Relaxed structures: LaRhNiGa2

Films of LaRhNiGa2 with (100) faces were cut to different thicknesses. Each has the bulk's composition, and bare surfaces. Indices refer to the conventional cell of the ordered crystal (P4/nmm). The in-plane lattice was held at the bulk's, and all atoms relaxed.

LaRhNiGa2 (P4/nmm), relaxed in PBEsol:
{"group": "P4/nmm", "origin": 2, "cell": {"a": 4.255, "c": 9.679}, "sites": [["Ga", "2b", 0.25, 0.75, 0.5], ["Ga", "2c", 0.25, 0.25, 0.1326], ["La", "2c", 0.25, 0.25, 0.755], ["Ni", "2c", 0.25, 0.25, 0.3789], ["Rh", "2a", 0.25, 0.75, 0]]}

LaRhNiGa2 (P4/nmm), relaxed in r2SCAN+rVV10:
{"group": "P4/nmm", "origin": 2, "cell": {"a": 4.28, "c": 9.685}, "sites": [["Ga", "2b", 0.25, 0.75, 0.5], ["Ga", "2c", 0.25, 0.25, 0.1312], ["La", "2c", 0.25, 0.25, 0.7546], ["Ni", "2c", 0.25, 0.25, 0.379], ["Rh", "2a", 0.25, 0.75, 0]]}

The (100) surface of LaRhNiGa2 (P4/nmm), 4.3 Å film, relaxed in r2SCAN:
10
Lattice="4.2977 0 0 0 9.7208 0 0 0 15.1272" pbc="T T F"
La 0 8.439 5.928
Rh 2.149 0.539 6.724
Ga 0 1.835 6.71
Ga 2.149 3.426 6.76
Ni 0 4.099 7.481
Ni 2.149 5.622 7.646
Ga 0 6.295 8.367
Ga 2.149 7.886 8.417
Rh 0 9.182 8.404
La 2.149 1.282 9.199

The (100) surface of LaRhNiGa2 (P4/nmm), 4.3 Å film, relaxed in PBEsol:
10
Lattice="4.2548 0 0 0 9.6777 0 0 0 15.1272" pbc="T T F"
La 0 8.331 5.973
Rh 2.127 0.485 6.713
Ga 0 1.795 6.708
Ga 2.127 3.418 6.728
Ni 0 4.064 7.503
Ni 2.127 5.614 7.624
Ga 0 6.259 8.399
Ga 2.127 7.883 8.419
Rh 0 9.193 8.414
La 2.127 1.347 9.154

The (100) surface of LaRhNiGa2 (P4/nmm), 4.3 Å film, relaxed in r2SCAN+rVV10:
10
Lattice="4.2802 0 0 0 9.6843 0 0 0 15.1272" pbc="T T F"
La 0 8.373 5.939
Rh 2.14 0.52 6.719
Ga 0 1.817 6.701
Ga 2.14 3.414 6.742
Ni 0 4.078 7.487
Ni 2.14 5.607 7.64
Ga 0 6.27 8.386
Ga 2.14 7.868 8.426
Rh 0 9.164 8.408
La 2.14 1.312 9.188

The (100) surface of LaRhNiGa2 (P4/nmm), 6.4 Å film, relaxed in r2SCAN:
15
Lattice="4.2977 0 0 0 9.7208 0 0 0 17.2545" pbc="T T F"
Ga 0 1.251 6.302
Rh 2.149 0.048 6.617
Ni 0 3.612 6.626
Ga 2.149 4.782 6.601
La 0 7.476 6.58
La 2.149 2.314 8.627
Ga 0 4.917 8.627
Ni 2.149 6.101 8.627
Ga 2.149 8.421 8.627
Rh 0 9.686 8.627
Rh 2.149 0.048 10.638
Ni 0 3.612 10.629
Ga 2.149 4.782 10.653
La 0 7.476 10.674
Ga 0 1.251 10.952

The (100) surface of LaRhNiGa2 (P4/nmm), 6.4 Å film, relaxed in PBEsol:
15
Lattice="4.2548 0 0 0 9.6777 0 0 0 17.2545" pbc="T T F"
Ga 0 1.25 6.312
Rh 2.127 0.023 6.626
Ni 0 3.592 6.648
Ga 2.127 4.754 6.599
La 0 7.468 6.595
La 2.127 2.312 8.627
Ga 0 4.913 8.627
Ni 2.127 6.068 8.627
Ga 2.127 8.365 8.627
Rh 0 9.651 8.627
Rh 2.127 0.023 10.629
Ni 0 3.592 10.607
Ga 2.127 4.754 10.655
La 0 7.468 10.659
Ga 0 1.25 10.942

The (100) surface of LaRhNiGa2 (P4/nmm), 6.4 Å film, relaxed in r2SCAN+rVV10:
15
Lattice="4.2802 0 0 0 9.6843 0 0 0 17.2545" pbc="T T F"
Ga 0 1.247 6.302
Rh 2.14 0.041 6.619
Ni 0 3.601 6.627
Ga 2.14 4.766 6.598
La 0 7.452 6.571
La 2.14 2.305 8.627
Ga 0 4.898 8.627
Ni 2.14 6.073 8.627
Ga 2.14 8.384 8.627
Rh 0 9.656 8.627
Rh 2.14 0.041 10.635
Ni 0 3.601 10.628
Ga 2.14 4.766 10.656
La 0 7.452 10.684
Ga 0 1.247 10.953

The (100) surface of LaRhNiGa2 (P4/nmm), 8.5 Å film, relaxed in r2SCAN:
20
Lattice="4.2977 0 0 0 9.7208 0 0 0 19.3817" pbc="T T F"
Ga 0 1.243 6.307
Ga 2.149 4.734 6.463
Rh 2.149 0.027 6.624
La 0 7.385 6.626
Ni 0 3.64 6.685
La 2.149 2.319 8.525
Ni 2.149 6.056 8.469
Rh 0 9.686 8.6
Ga 2.149 8.412 8.665
Ga 0 4.861 8.76
Ga 2.149 4.86 10.622
Ga 0 1.309 10.716
Rh 2.149 0.035 10.782
Ni 0 3.665 10.913
La 0 7.401 10.856
Ni 2.149 6.081 12.697
La 2.149 2.336 12.756
Rh 0 9.694 12.758
Ga 0 4.987 12.919
Ga 2.149 8.478 13.075

The (100) surface of LaRhNiGa2 (P4/nmm), 8.5 Å film, relaxed in PBEsol:
20
Lattice="4.2548 0 0 0 9.6777 0 0 0 19.3817" pbc="T T F"
Ga 0 1.197 6.318
Ga 2.127 4.675 6.459
Ni 0 3.579 6.729
La 0 7.358 6.665
Rh 2.127 9.622 6.659
La 2.127 2.3 8.506
Ni 2.127 6 8.451
Rh 0 9.622 8.613
Ga 2.127 8.326 8.719
Ga 0 4.834 8.776
Ga 2.127 4.844 10.605
Ga 0 1.352 10.663
Rh 2.127 0.056 10.769
Ni 0 3.677 10.931
La 0 7.378 10.876
Rh 0 0.056 12.723
La 2.127 2.32 12.717
Ni 2.127 6.099 12.653
Ga 0 5.002 12.923
Ga 2.127 8.481 13.064

The (100) surface of LaRhNiGa2 (P4/nmm), 8.5 Å film, relaxed in r2SCAN+rVV10:
20
Lattice="4.2802 0 0 0 9.6843 0 0 0 19.3817" pbc="T T F"
Ga 0 1.236 6.31
Ga 2.14 4.714 6.465
Rh 2.14 0.014 6.628
La 0 7.36 6.621
Ni 0 3.623 6.692
La 2.14 2.312 8.532
Ni 2.14 6.028 8.474
Rh 0 9.652 8.604
Ga 2.14 8.373 8.671
Ga 0 4.843 8.761
Ga 2.14 4.841 10.621
Ga 0 1.311 10.711
Rh 2.14 0.032 10.777
La 0 7.373 10.85
Ni 0 3.656 10.908
Ni 2.14 6.062 12.69
La 2.14 2.324 12.761
Rh 0 9.671 12.753
Ga 0 4.971 12.917
Ga 2.14 8.449 13.072
